Relaxed structures: La3Ni2S6

Biaxial strain was applied to La3Ni2S6 in the (001) plane. Positive strain is tensile. The atoms and the rest of the lattice relaxed, so that the only stress is the imposed one.

La3Ni2S6 (I4/mmm), relaxed in r2SCAN+rVV10+SOC:
{"group": "I4/mmm", "cell": {"a": 4.622, "c": 22.306}, "sites": [["La", "2a", 0, 0, 0], ["La", "4e", 0, 0, 0.1804], ["Ni", "4e", 0, 0, 0.4334], ["S", "4d", 0, 0.5, 0.25], ["S", "8g", 0, 0.5, 0.0832]]}

La3Ni2S6 (I4/mmm), -2.4% biaxial strain in the (001) plane, relaxed in r2SCAN:
{"group": "I4/mmm", "cell": {"a": 4.527, "c": 22.796}, "sites": [["La", "2a", 0, 0, 0], ["La", "4e", 0, 0, 0.1798], ["Ni", "4e", 0, 0, 0.4331], ["S", "4d", 0, 0.5, 0.25], ["S", "8g", 0, 0.5, 0.0834]]}

La3Ni2S6 (I4/mmm), -2.4% biaxial strain in the (001) plane, relaxed in PBEsol:
{"group": "I4/mmm", "cell": {"a": 4.45, "c": 22.545}, "sites": [["La", "2a", 0, 0, 0], ["La", "4e", 0, 0, 0.1778], ["Ni", "4e", 0, 0, 0.4365], ["S", "4d", 0, 0.5, 0.25], ["S", "8g", 0, 0.5, 0.0838]]}

La3Ni2S6 (I4/mmm), -2.4% biaxial strain in the (001) plane, relaxed in r2SCAN+rVV10+SOC:
{"group": "I4/mmm", "cell": {"a": 4.511, "c": 22.658}, "sites": [["La", "2a", 0, 0, 0], ["La", "4e", 0, 0, 0.1793], ["Ni", "4e", 0, 0, 0.4333], ["S", "4d", 0, 0.5, 0.25], ["S", "8g", 0, 0.5, 0.0836]]}

La3Ni2S6 (I4/mmm), -2.4% biaxial strain in the (001) plane, relaxed in HSE06:
{"group": "I4/mmm", "cell": {"a": 4.535, "c": 22.702}, "sites": [["La", "2a", 0, 0, 0], ["La", "4e", 0, 0, 0.1802], ["Ni", "4e", 0, 0, 0.4255], ["S", "4d", 0, 0.5, 0.25], ["S", "8g", 0, 0.5, 0.0834]]}

La3Ni2S6 (I4/mmm), -1.2% biaxial strain in the (001) plane, relaxed in r2SCAN:
{"group": "I4/mmm", "cell": {"a": 4.583, "c": 22.62}, "sites": [["La", "2a", 0, 0, 0], ["La", "4e", 0, 0, 0.1802], ["Ni", "4e", 0, 0, 0.4331], ["S", "4d", 0, 0.5, 0.25], ["S", "8g", 0, 0.5, 0.0833]]}

La3Ni2S6 (I4/mmm), -1.2% biaxial strain in the (001) plane, relaxed in PBEsol:
{"group": "I4/mmm", "cell": {"a": 4.505, "c": 22.339}, "sites": [["La", "2a", 0, 0, 0], ["La", "4e", 0, 0, 0.179], ["Ni", "4e", 0, 0, 0.4361], ["S", "4d", 0, 0.5, 0.25], ["S", "8g", 0, 0.5, 0.0835]]}

La3Ni2S6 (I4/mmm), -1.2% biaxial strain in the (001) plane, relaxed in r2SCAN+rVV10+SOC:
{"group": "I4/mmm", "cell": {"a": 4.567, "c": 22.479}, "sites": [["La", "2a", 0, 0, 0], ["La", "4e", 0, 0, 0.1799], ["Ni", "4e", 0, 0, 0.4334], ["S", "4d", 0, 0.5, 0.25], ["S", "8g", 0, 0.5, 0.0834]]}

La3Ni2S6 (I4/mmm), -1.2% biaxial strain in the (001) plane, relaxed in HSE06:
{"group": "I4/mmm", "cell": {"a": 4.591, "c": 22.553}, "sites": [["La", "2a", 0, 0, 0], ["La", "4e", 0, 0, 0.1807], ["Ni", "4e", 0, 0, 0.4242], ["S", "4d", 0, 0.5, 0.25], ["S", "8g", 0, 0.5, 0.0834]]}

La3Ni2S6 (I4/mmm), +1.2% biaxial strain in the (001) plane, relaxed in r2SCAN:
{"group": "I4/mmm", "cell": {"a": 4.694, "c": 22.292}, "sites": [["La", "2a", 0, 0, 0], ["La", "4e", 0, 0, 0.1811], ["Ni", "4e", 0, 0, 0.4333], ["S", "4d", 0, 0.5, 0.25], ["S", "8g", 0, 0.5, 0.0829]]}

La3Ni2S6 (I4/mmm), +1.2% biaxial strain in the (001) plane, relaxed in PBEsol:
{"group": "I4/mmm", "cell": {"a": 4.614, "c": 21.965}, "sites": [["La", "2a", 0, 0, 0], ["La", "4e", 0, 0, 0.1803], ["Ni", "4e", 0, 0, 0.437], ["S", "4d", 0, 0.5, 0.25], ["S", "8g", 0, 0.5, 0.0829]]}

La3Ni2S6 (I4/mmm), +1.2% biaxial strain in the (001) plane, relaxed in r2SCAN+rVV10+SOC:
{"group": "I4/mmm", "cell": {"a": 4.678, "c": 22.141}, "sites": [["La", "2a", 0, 0, 0], ["La", "4e", 0, 0, 0.1808], ["Ni", "4e", 0, 0, 0.4336], ["S", "4d", 0, 0.5, 0.25], ["S", "8g", 0, 0.5, 0.083]]}

La3Ni2S6 (I4/mmm), +1.2% biaxial strain in the (001) plane, relaxed in HSE06:
{"group": "I4/mmm", "cell": {"a": 4.702, "c": 22.278}, "sites": [["La", "2a", 0, 0, 0], ["La", "4e", 0, 0, 0.1816], ["Ni", "4e", 0, 0, 0.4224], ["S", "4d", 0, 0.5, 0.25], ["S", "8g", 0, 0.5, 0.0833]]}

La3Ni2S6 (I4/mmm), +2.4% biaxial strain in the (001) plane, relaxed in r2SCAN:
{"group": "I4/mmm", "cell": {"a": 4.75, "c": 22.141}, "sites": [["La", "2a", 0, 0, 0], ["La", "4e", 0, 0, 0.1816], ["Ni", "4e", 0, 0, 0.4336], ["S", "4d", 0, 0.5, 0.25], ["S", "8g", 0, 0.5, 0.0827]]}

La3Ni2S6 (I4/mmm), +2.4% biaxial strain in the (001) plane, relaxed in PBEsol:
{"group": "I4/mmm", "cell": {"a": 4.669, "c": 21.785}, "sites": [["La", "2a", 0, 0, 0], ["La", "4e", 0, 0, 0.1808], ["Ni", "4e", 0, 0, 0.4374], ["S", "4d", 0, 0.5, 0.25], ["S", "8g", 0, 0.5, 0.0826]]}

La3Ni2S6 (I4/mmm), +2.4% biaxial strain in the (001) plane, relaxed in r2SCAN+rVV10+SOC:
{"group": "I4/mmm", "cell": {"a": 4.733, "c": 21.984}, "sites": [["La", "2a", 0, 0, 0], ["La", "4e", 0, 0, 0.1813], ["Ni", "4e", 0, 0, 0.4339], ["S", "4d", 0, 0.5, 0.25], ["S", "8g", 0, 0.5, 0.0828]]}

La3Ni2S6 (I4/mmm), +2.4% biaxial strain in the (001) plane, relaxed in HSE06:
{"group": "I4/mmm", "cell": {"a": 4.758, "c": 22.153}, "sites": [["La", "2a", 0, 0, 0], ["La", "4e", 0, 0, 0.1821], ["Ni", "4e", 0, 0, 0.4218], ["S", "4d", 0, 0.5, 0.25], ["S", "8g", 0, 0.5, 0.0833]]}

La3Ni2S6 (I4/mmm), +2.4% biaxial strain in the (001) plane, other dimensions held, relaxed in r2SCAN:
{"group": "I4/mmm", "cell": {"a": 4.75, "c": 22.45}, "sites": [["La", "2a", 0, 0, 0], ["La", "4e", 0, 0, 0.1817], ["Ni", "4e", 0, 0, 0.4332], ["S", "4d", 0, 0.5, 0.25], ["S", "8g", 0, 0.5, 0.0825]]}

La3Ni2S6 (I4/mmm), +2.4% biaxial strain in the (001) plane, other dimensions held, relaxed in PBEsol:
{"group": "I4/mmm", "cell": {"a": 4.669, "c": 22.15}, "sites": [["La", "2a", 0, 0, 0], ["La", "4e", 0, 0, 0.1809], ["Ni", "4e", 0, 0, 0.4373], ["S", "4d", 0, 0.5, 0.25], ["S", "8g", 0, 0.5, 0.0824]]}

La3Ni2S6 (I4/mmm), +2.4% biaxial strain in the (001) plane, other dimensions held, relaxed in r2SCAN+rVV10+SOC:
{"group": "I4/mmm", "cell": {"a": 4.733, "c": 22.306}, "sites": [["La", "2a", 0, 0, 0], ["La", "4e", 0, 0, 0.1814], ["Ni", "4e", 0, 0, 0.4336], ["S", "4d", 0, 0.5, 0.25], ["S", "8g", 0, 0.5, 0.0826]]}

La3Ni2S6 (I4/mmm), +2.4% biaxial strain in the (001) plane, other dimensions held, relaxed in HSE06:
{"group": "I4/mmm", "cell": {"a": 4.758, "c": 22.413}, "sites": [["La", "2a", 0, 0, 0], ["La", "4e", 0, 0, 0.1822], ["Ni", "4e", 0, 0, 0.4217], ["S", "4d", 0, 0.5, 0.25], ["S", "8g", 0, 0.5, 0.0831]]}
